Relaxed structures: Pd2TeSe3

Biaxial strain was applied to Pd2TeSe3 in the (001) plane. Positive strain is tensile. The atoms and the rest of the lattice relaxed, so that the only stress is the imposed one.

Pd2TeSe3 (Pc), -1.5% biaxial strain in the (001) plane, relaxed in rev-vdW-DF2 (Quantum ESPRESSO):
{"group": "Pc", "cell": {"a": 6.277, "b": 6.22, "c": 6.531, "beta": 90.59}, "sites": [["Pd", "2a", 0.5085, 0.2619, 0.4963], ["Pd", "2a", 0.9931, 0.2532, 0.007], ["Se", "2a", 0.1114, 0.3681, 0.3899], ["Se", "2a", 0.6213, 0.3672, 0.1214], ["Se", "2a", 0.8882, 0.1341, 0.611], ["Te", "2a", 0.3776, 0.1305, 0.8743]]}

Pd2TeSe3 (Pc), -3% biaxial strain in the (001) plane, relaxed in rev-vdW-DF2 (Quantum ESPRESSO) (doubtful):
{"group": "Pc", "cell": {"a": 6.181, "b": 6.125, "c": 6.773, "beta": 90.64}, "sites": [["Pd", "2a", 0.5062, 0.261, 0.4974], ["Pd", "2a", 0.9938, 0.2529, 0.0074], ["Se", "2a", 0.1115, 0.3688, 0.3939], ["Se", "2a", 0.6204, 0.3665, 0.1208], ["Se", "2a", 0.888, 0.1328, 0.6054], ["Te", "2a", 0.3801, 0.1334, 0.8751]]}

Pd2TeSe3 (Pc), -4.5% biaxial strain in the (001) plane, relaxed in rev-vdW-DF2 (Quantum ESPRESSO) (doubtful):
{"group": "Pc", "cell": {"a": 6.086, "b": 6.03, "c": 7.113, "beta": 90.7}, "sites": [["Pd", "2a", 0.5024, 0.2596, 0.5022], ["Pd", "2a", 0.9933, 0.2525, 0.0035], ["Se", "2a", 0.1122, 0.3696, 0.3992], ["Se", "2a", 0.6206, 0.3663, 0.1187], ["Se", "2a", 0.8872, 0.1318, 0.598], ["Te", "2a", 0.3843, 0.1359, 0.8785]]}

Pd2TeSe3 (Pc), -4.5% biaxial strain in the (001) plane, other dimensions held, relaxed in rev-vdW-DF2 (Quantum ESPRESSO) (doubtful):
{"group": "Pc", "cell": {"a": 6.086, "b": 6.03, "c": 6.377, "beta": 90.51}, "sites": [["Pd", "2a", 0.5098, 0.2641, 0.4937], ["Pd", "2a", 0.9918, 0.2536, 0.0079], ["Se", "2a", 0.1198, 0.3744, 0.3794], ["Se", "2a", 0.6242, 0.3691, 0.1274], ["Se", "2a", 0.8809, 0.1282, 0.6259], ["Te", "2a", 0.3734, 0.1267, 0.8656]]}
